LuInAl2O6 (P4/mmm)

LuInAl2O6 was derived from LaAlO3 (Pm-3m) by replacing 50% of the La by Lu in an ordered pattern, then replacing La by Bi, then replacing Bi by In.

Structure relaxed by r2SCAN in our DFT code. Also run on that structure: the hybrid HSE06 (our DFT code). Relaxed separately: PBEsol (our DFT code) and the machine-learned potential SevenNet-l3i5.

Computing times, on virtual CPUs of a shared AMD EPYC server
Method | k-points | One run
r2SCAN (our DFT code) | 6×6×8 | 30 s on 1 CPU
r2SCAN (VASP) | 6×6×8 | not given
PBEsol (our DFT code) | 6×6×8 | 18 s on 1 CPU
r2SCAN (our DFT code, second run) | 6×6×8 | 25 s on 1 CPU
TM (VASP) | 6×6×8 | not given
HSE06 (our DFT code) | 6×6×8 | 37 s on 4 CPUs
HISS (our DFT code) | 3×3×5 | 30 s on 1 CPU
SevenNet-l3i5 | n/a | under 1 s on 1 CPU
One run is the wall time to compute the 10-atom cell from scratch, at fixed geometry with those k-points, plus any analysis of its bands, orbitals and charges, which differs between methods.

A machine-learned potential finds that this structure, once disturbed, distorts and gains at least 271 meV per atom. The density of states is a broadened average over interpolated bands, and can be 20% or more from the value at the Fermi level itself.

The crystal is tetragonal (P4/mmm). Its primitive cell in POSCAR format:
LuInAl2O6
1.0
3.6565 -3.6565 0
3.6565 3.6565 0
0 0 3.6588
O Al Lu In
6 2 1 1
Direct
0.7512 0.2488 0.5
0.2488 0.7512 0.5
0.2488 0.2488 0.5
0.7512 0.7512 0.5
0 0.5 0
0.5 0 0
0 0.5 0.5
0.5 0 0.5
0 0 0
0.5 0.5 0

At 0 K, PBEsol finds it unstable, with imaginary vibration at the zone centre (down to 369i cm⁻¹).

Property | r2SCAN | HSE06 | PBEsol | SevenNet-l3i5
Band gap (eV) | 0.21 | 0.98 | 0.00 | n/a
Formation energy (eV/atom) | −2.748 | n/a | −2.538 | −2.494
Volume per atom (Å³) | 9.78 | n/a | 9.81 | 10.05
Density of states at E_F (states/eV per atom) | n/a | n/a | 0.10 | n/a
Highest phonon at Γ (cm⁻¹) | n/a | n/a | 834 | 843

The hybrid HISS in our DFT code disagrees on the band gap, giving 1.73 eV.